Relaxed structures: ReSSe

In ReSSe, one S atom in 8 was replaced by N, As or Br. All runs used one cell of 24 atoms, in which the atoms and the lattice relaxed.

ReSSe (I-4m2), relaxed in r2SCAN (VASP):
{"group": "I-4m2", "cell": {"a": 6.862, "c": 9.701}, "sites": [["Re", "8i", 0, 0.2039, 0.102], ["S", "8i", 0, 0.2671, 0.8665], ["Se", "8i", 0, 0.2588, 0.3706]]}

ReSSe (I-4m2), relaxed in PBEsol (VASP):
{"group": "I-4m2", "cell": {"a": 6.797, "c": 9.608}, "sites": [["Re", "8i", 0, 0.2044, 0.1023], ["S", "8i", 0, 0.2703, 0.8649], ["Se", "8i", 0, 0.2574, 0.3713]]}

N substituting for S in ReSSe (I-4m2), 1 in 8, spin-polarized, relaxed in r2SCAN (VASP):
24
Lattice="4.8187 0.0084 4.8187 4.8251 0 -4.8251 0.0084 9.656 0.0084" pbc="T T T"
Se 3.546 1.275 -1.279
S 6.123 3.523 -1.299
S 3.527 6.129 -1.298
Se 6.075 8.445 -1.241
Re 3.834 3.849 -0.991
Re 5.809 5.815 -0.99
Re 8.675 0.983 0.929
Re 5.8 3.852 0.975
Re 3.835 5.815 0.984
Re 0.995 8.677 0.995
Se 6.035 1.256 1.21
Se 8.393 3.595 1.21
Se 1.244 6.077 1.244
Se 3.584 8.445 1.249
S 1.304 1.299 1.304
S 3.526 3.523 1.298
S 6.115 6.135 1.29
S 8.353 8.378 1.293
S 6.118 8.378 3.528
Se 6.035 3.595 3.568
Se 3.565 6.094 3.565
N 3.708 1.129 3.708
Re 5.754 0.983 3.85
Re 3.855 8.746 3.855

N substituting for S in ReSSe (I-4m2), 1 in 8, spin-polarized, relaxed in PBEsol (VASP):
24
Lattice="4.7736 0.0089 4.7736 4.7811 0 -4.7811 0.009 9.5618 0.009" pbc="T T T"
Se 3.52 1.253 -1.261
S 6.082 3.474 -1.302
S 3.479 6.087 -1.302
Se 6.011 8.371 -1.222
Re 3.796 3.811 -0.985
Re 5.757 5.763 -0.985
Re 8.59 0.977 0.924
Re 5.749 3.814 0.968
Re 3.797 5.763 0.976
Re 0.988 8.589 0.988
Se 5.974 1.236 1.193
Se 8.324 3.568 1.192
Se 1.224 6.009 1.224
Se 3.559 8.371 1.23
S 1.307 1.302 1.307
S 3.479 3.474 1.301
S 6.073 6.093 1.292
S 8.26 8.28 1.296
Se 5.973 3.568 3.543
Se 3.541 6.031 3.541
S 6.077 8.28 3.479
N 3.663 1.129 3.663
Re 5.705 0.977 3.809
Re 3.815 8.655 3.815

As substituting for S in ReSSe (I-4m2), 1 in 8, relaxed in r2SCAN (VASP):
24
Lattice="4.8557 0.0095 4.8557 4.8577 0 -4.8577 0.0094 9.7356 0.0094" pbc="T T T"
Re 3.883 0.975 -3.848
S 3.576 8.433 -3.545
S 6.149 3.577 -1.303
S 3.568 6.177 -1.29
S 1.312 8.433 -1.281
Se 6.14 8.473 -1.251
Se 3.61 1.286 -1.248
Re 1.009 0.975 -0.975
Re 3.873 3.89 -0.985
Re 5.852 5.857 -0.984
Re 5.847 3.881 0.99
Re 3.874 5.857 0.995
Re 1.008 8.748 1.008
S 1.299 1.305 1.299
Se 6.125 1.273 1.267
S 3.554 3.577 1.291
Se 8.453 3.603 1.263
Se 1.269 6.13 1.269
S 6.159 6.167 1.301
Se 3.607 8.473 1.283
As 3.476 1.389 3.476
Se 6.121 3.603 3.595
Se 3.596 6.11 3.596
Re 3.886 8.739 3.886

As substituting for S in ReSSe (I-4m2), 1 in 8, relaxed in PBEsol (VASP):
24
Lattice="4.8094 0.0048 4.8094 4.8079 0 -4.8079 0.0048 9.6381 0.0048" pbc="T T T"
Re 3.839 0.968 -3.806
S 3.521 8.331 -3.495
S 6.102 3.522 -1.31
S 3.514 6.131 -1.294
S 1.313 8.331 -1.287
Se 3.58 1.262 -1.228
Se 6.071 8.396 -1.231
Re 1.002 0.968 -0.969
Re 3.828 3.847 -0.98
Re 5.795 5.799 -0.977
Re 5.789 3.835 0.981
Re 3.831 5.799 0.987
Re 0.998 8.658 0.998
Se 6.057 1.248 1.249
Se 8.374 3.565 1.242
Se 1.248 6.063 1.248
S 1.301 1.312 1.301
S 3.498 3.522 1.294
S 6.112 6.118 1.304
Se 3.576 8.396 1.263
As 3.421 1.393 3.421
Se 6.049 3.565 3.567
Se 3.569 6.04 3.569
Re 3.843 8.643 3.843

Br substituting for S in ReSSe (I-4m2), 1 in 8, spin-polarized, relaxed in r2SCAN (VASP):
24
Lattice="4.8722 -0.0099 4.8722 4.8613 0 -4.8613 -0.0099 9.7402 -0.0099" pbc="T T T"
Re 3.862 0.987 -3.821
Se 3.597 3.593 -3.589
Se 1.272 3.593 -1.264
S 6.151 3.586 -1.296
S 3.569 6.164 -1.292
Se 6.126 8.458 -1.262
Se 3.624 1.235 -1.237
Re 1.041 0.987 -1
Re 3.874 3.877 -0.987
Re 5.855 5.862 -0.982
Re 5.859 3.869 0.997
Re 3.879 5.862 0.994
Re 0.987 8.743 0.987
S 1.285 1.301 1.285
Se 6.14 1.256 1.279
S 3.565 3.586 1.29
Se 1.265 6.132 1.265
S 6.166 6.155 1.304
S 8.428 8.425 1.297
Se 3.599 8.458 1.265
Br 3.438 1.406 3.438
Se 3.619 6.121 3.619
S 6.159 8.425 3.567
Re 3.866 8.695 3.866

Br substituting for S in ReSSe (I-4m2), 1 in 8, spin-polarized, relaxed in PBEsol (VASP):
24
Lattice="4.8271 -0.013 4.8271 4.8129 0 -4.8129 -0.013 9.6476 -0.013" pbc="T T T"
Re 3.822 0.977 -3.787
Se 3.566 3.564 -3.565
S 3.504 8.339 -3.524
S 6.105 3.535 -1.301
S 3.517 6.12 -1.296
S 1.289 8.339 -1.309
Se 3.594 1.218 -1.219
Se 1.248 3.564 -1.247
Se 6.058 8.386 -1.243
Re 1.026 0.977 -0.991
Re 3.831 3.837 -0.982
Re 5.799 5.807 -0.974
Re 5.802 3.826 0.989
Re 3.838 5.807 0.987
Re 0.978 8.66 0.978
Se 1.245 6.069 1.245
Se 3.57 8.386 1.246
Se 6.072 1.231 1.259
S 1.289 1.305 1.289
S 3.512 3.535 1.292
S 6.122 6.107 1.309
Br 3.396 1.396 3.396
Se 3.59 6.054 3.59
Re 3.829 8.614 3.829
